NbAu (Pnma)

NbAu was derived from NbRh (Pmma) by replacing Rh by Co, then relaxing it anew from a structure of space group Pnma, then replacing Co by Au.

Our DFT code relaxed the cell in PBEsol, with our DFT code's soft PAW datasets, plane waves to 420 eV, Gaussian smearing of 0.1 eV. A copy was also relaxed with the hybrid HSE06 (our DFT code), the machine-learned potential PET-OMat-S and r2SCAN (our DFT code).

Computing times, on virtual CPUs of a shared AMD EPYC server
Method | k-points | One run
PBEsol (our DFT code) | 4×8×7 | 75 s on 2 CPUs
OFR2 (VASP) | 4×8×7 | not given
r2SCAN (our DFT code) | 4×8×7 | 63 s on 2 CPUs
HSE06 (our DFT code) | 4×8×7 | 79 s on 16 CPUs
HISS (our DFT code) | 4×8×7 | 88 s on 16 CPUs
PET-OMat-S | n/a | under 1 s on 1 CPU
One run is the wall time to compute the 16-atom cell from scratch, at fixed geometry with those k-points, plus any analysis of its bands, orbitals and charges, which differs between methods.

HSE06 tends to make a metal's bands too wide and its moments too large, so a GGA is often nearer to measurement. The density of states is a broadened average over interpolated bands, and can be 20% or more from the value at the Fermi level itself.

Property | PBEsol | HSE06 | PET-OMat-S | r2SCAN
Formation energy (eV/atom) | −0.073 | −0.017 | −0.045 | −0.056
Volume per atom (Å³) | 17.31 | 17.57 | 18.02 | 17.72
Bulk modulus (GPa) | 199 | n/a | 173 | 190
Density of states within 0.4 eV of E_F (states/eV per atom) | 0.82 | 0.59 | n/a | 0.77
Shear modulus (GPa) | 61 | n/a | 55 | 53
Debye temperature from elasticity (K) | 272 | n/a | 259 | 254
Highest phonon at Γ (cm⁻¹) | 213 | n/a | 197 | 208

It has no band gap in PBEsol, and the states at the Fermi level are mainly Nb d. It has none in HSE06 or HISS either.

At 0 K, PBEsol finds no imaginary vibration at the zone centre.

{"space_group": "Pnma (No. 62)", "abc_angstrom": [10.876, 4.522, 5.631], "angles": [90, 90, 90], "sites": [["Nb", "4c", 0.0523, 0.25, 0.1306], ["Nb", "4c", 0.1581, 0.75, 0.3847], ["Au", "4c", 0.0963, 0.25, 0.6526], ["Au", "4c", 0.3025, 0.25, 0.3814]]}